Relaxed structures: TaAsO

Films of TaAsO with (010) faces were cut to different thicknesses. Each has the bulk's composition, and bare surfaces. The in-plane lattice was held at the bulk's, and all atoms relaxed.

The (010) surface of TaAsO (P21/c), 5.6 Å film, relaxed in r2SCAN (VASP):
12
Lattice="5.4896 0.0376 0 -1.0127 5.9245 0 0 0 17.4023" pbc="T T F"
As 0.007 2.719 6.553
O 3.009 5.057 6.861
As 3.061 2.036 7.481
Ta 1.281 4.569 7.52
O -0.117 5.87 7.824
Ta 3.999 4.38 8.387
Ta 0.478 1.583 9.016
O 4.593 0.092 9.578
Ta 3.196 1.393 9.882
As 1.416 3.926 9.922
O 1.468 0.905 10.542
As 4.47 3.243 10.849

The (010) surface of TaAsO (P21/c), 5.6 Å film, relaxed in PBEsol (VASP):
12
Lattice="5.3913 -0.0001 0 -1.0358 6.0024 0 0 0 17.4023" pbc="T T F"
As 0 2.745 6.551
O 2.972 5.112 6.87
As 2.98 2.088 7.447
Ta 1.264 4.602 7.542
O -0.095 5.944 7.858
Ta 3.941 4.409 8.416
Ta 0.415 1.593 8.986
O 4.451 0.059 9.544
Ta 3.091 1.4 9.861
As 1.375 3.915 9.955
O 1.383 0.89 10.533
As 4.356 3.258 10.851

The (010) surface of TaAsO (P21/c), 8.4 Å film, relaxed in r2SCAN (VASP):
18
Lattice="5.4896 0.0376 0 -1.0127 5.9245 0 0 0 20.2173" pbc="T T F"
O 2.809 5.451 6.424
Ta 1.161 4.724 6.874
As 4.904 2.644 7.043
As 2.309 2.414 7.114
O -0.181 5.759 7.817
Ta 3.546 4.698 8.161
Ta 0.81 1.383 9.219
O 4.49 0.34 9.598
As 2.114 3.457 9.996
As 4.858 3.476 10.221
O 1.746 0.321 10.62
Ta 3.555 1.402 10.998
Ta 0.801 4.679 12.056
O 2.564 5.778 12.4
As 5.053 2.433 13.103
As 2.159 2.625 13.174
Ta 3.906 4.743 13.343
O 0.064 5.432 13.793

The (010) surface of TaAsO (P21/c), 8.4 Å film, relaxed in PBEsol (VASP):
18
Lattice="5.3913 -0.0001 0 -1.0358 6.0024 0 0 0 20.2173" pbc="T T F"
O 2.729 5.444 6.397
Ta 1.064 4.76 6.878
As 4.823 2.663 7.139
As 2.259 2.47 7.243
O -0.213 5.91 7.76
Ta 3.454 4.786 8.166
Ta 0.782 1.358 9.263
O 4.392 0.229 9.601
As 2.066 3.466 10.037
As 4.761 3.466 10.18
O 1.696 0.229 10.616
Ta 3.477 1.358 10.955
Ta 0.758 4.786 12.051
O 2.483 5.91 12.458
As 4.955 2.47 12.974
As 2.128 2.663 13.078
Ta 3.76 4.76 13.34
O 0.033 5.444 13.82

The (010) surface of TaAsO (P21/c), 11.3 Å film, relaxed in r2SCAN (VASP):
24
Lattice="5.4896 0.0376 0 -1.0127 5.9245 0 0 0 23.0323" pbc="T T F"
O 3.133 5.391 6.488
Ta 1.504 4.62 6.936
As 2.673 2.326 7.061
As -0.282 2.552 7.078
O 0.15 5.663 7.862
Ta 3.855 4.617 8.217
Ta 1.141 1.371 9.131
O 4.807 0.258 9.572
As 2.327 3.468 10.059
As -0.315 3.303 10.252
O 1.753 0.308 10.756
Ta 3.575 1.184 10.772
Ta 0.902 4.778 12.261
O 2.724 5.654 12.277
As 4.792 2.659 12.781
As 2.15 2.494 12.973
O -0.33 5.704 13.461
Ta 3.336 4.591 13.901
Ta 0.622 1.345 14.815
O 4.327 0.299 15.17
As 4.758 3.41 15.954
As 1.804 3.636 15.971
Ta 2.973 1.342 16.096
O 1.344 0.571 16.544

The (010) surface of TaAsO (P21/c), 11.3 Å film, relaxed in PBEsol (VASP):
24
Lattice="5.3913 -0.0001 0 -1.0358 6.0024 0 0 0 23.0323" pbc="T T F"
O 3.03 5.399 6.48
Ta 1.401 4.64 6.958
As 2.586 2.352 7.144
As -0.303 2.581 7.135
O 0.099 5.769 7.846
Ta 3.743 4.665 8.232
Ta 1.074 1.356 9.166
O 4.678 0.189 9.58
As 2.244 3.484 10.084
As -0.363 3.33 10.234
O 1.68 0.263 10.762
Ta 3.487 1.179 10.799
Ta 0.868 4.823 12.234
O 2.675 5.74 12.27
As 4.718 2.672 12.798
As 2.111 2.519 12.949
O -0.323 5.813 13.452
Ta 3.281 4.646 13.866
Ta 0.612 1.337 14.801
O 4.257 0.233 15.186
As 4.658 3.422 15.897
As 1.769 3.65 15.888
Ta 2.954 1.362 16.074
O 1.326 0.603 16.553
